Relaxed structures: ScAlPAs

In ScAlPAs, every Sc atom was replaced by Sb, La or Tl. Each began in the structure of ScAlPAs, and the atoms and the lattice relaxed within its symmetry.

ScAlPAs (I41md), relaxed in TM (VASP):
{"group": "I4_1md", "cell": {"a": 5.322, "c": 10.331}, "sites": [["Al", "4a", 0, 0, 0.2435], ["As", "4a", 0, 0, 0.4895], ["P", "4a", 0, 0, 0.0098], ["Sc", "4a", 0, 0, 0.7572]]}

SbAlPAs (I41md), unstable to distortion according to a learned potential, relaxed in TM (VASP):
{"group": "I4_1md", "cell": {"a": 5.411, "c": 10.757}, "sites": [["Al", "4a", 0, 0, 0.2444], ["As", "4a", 0, 0, 0.488], ["P", "4a", 0, 0, 0.0099], ["Sb", "4a", 0, 0, 0.7577]]}

TlAlPAs (I41md), unstable to distortion according to a learned potential, relaxed in TM (VASP):
{"group": "I4_1md", "cell": {"a": 5.389, "c": 11.114}, "sites": [["Al", "4a", 0, 0, 0.2427], ["As", "4a", 0, 0, 0.4715], ["P", "4a", 0, 0, 0.0225], ["Tl", "4a", 0, 0, 0.7633]]}

TlAlPAs (I41md), held on the lattice of ScAlPAs, relaxed in r2SCAN (VASP):
{"group": "I4_1md", "cell": {"a": 5.362, "c": 10.383}, "sites": [["Al", "4a", 0, 0, 0.2445], ["As", "4a", 0, 0, 0.4801], ["P", "4a", 0, 0, 0.0186], ["Tl", "4a", 0, 0, 0.7568]]}

TlAlPAs (I41md), held on the lattice of ScAlPAs, relaxed in PBEsol (GPAW):
{"group": "I4_1md", "cell": {"a": 5.314, "c": 10.346}, "sites": [["Al", "4a", 0, 0, 0.2444], ["As", "4a", 0, 0, 0.4821], ["P", "4a", 0, 0, 0.0166], ["Tl", "4a", 0, 0, 0.7569]]}

TlAlPAs (I41md), held on the lattice of ScAlPAs, relaxed in TM (VASP):
{"group": "I4_1md", "cell": {"a": 5.322, "c": 10.33}, "sites": [["Al", "4a", 0, 0, 0.2445], ["As", "4a", 0, 0, 0.481], ["P", "4a", 0, 0, 0.0178], ["Tl", "4a", 0, 0, 0.7567]]}
